Relaxed structures: RuNiGe2

Hydrostatic pressure was applied to RuNiGe2. The atoms and the lattice relaxed at each pressure.

RuNiGe2 (P21), at 4 GPa, relaxed in PBE (VASP):
{"group": "P2_1", "cell": {"a": 4.727, "b": 4.789, "c": 4.768, "beta": 90.09}, "sites": [["Ge", "2a", 0.1556, 0.1581, 0.5886], ["Ge", "2a", 0.3309, 0.8403, 0.0964], ["Ni", "2a", 0.139, 0.362, 0.1081], ["Ru", "2a", 0.3523, 0.6395, 0.6247]]}

RuNiGe2 (P21), at 8 GPa, relaxed in PBE (VASP):
{"group": "P2_1", "cell": {"a": 4.699, "b": 4.755, "c": 4.731, "beta": 90.04}, "sites": [["Ge", "2a", 0.1552, 0.1579, 0.5902], ["Ge", "2a", 0.3305, 0.8413, 0.0971], ["Ni", "2a", 0.1412, 0.3596, 0.1064], ["Ru", "2a", 0.3511, 0.6412, 0.6235]]}

RuNiGe2 (P21), at 12 GPa, relaxed in PBE (VASP):
{"group": "P2_1", "cell": {"a": 4.672, "b": 4.726, "c": 4.699, "beta": 90.02}, "sites": [["Ge", "2a", 0.1548, 0.3423, 0.4084], ["Ge", "2a", 0.3303, 0.6579, 0.9025], ["Ni", "2a", 0.143, 0.1421, 0.8948], ["Ru", "2a", 0.3502, 0.8577, 0.3775]]}
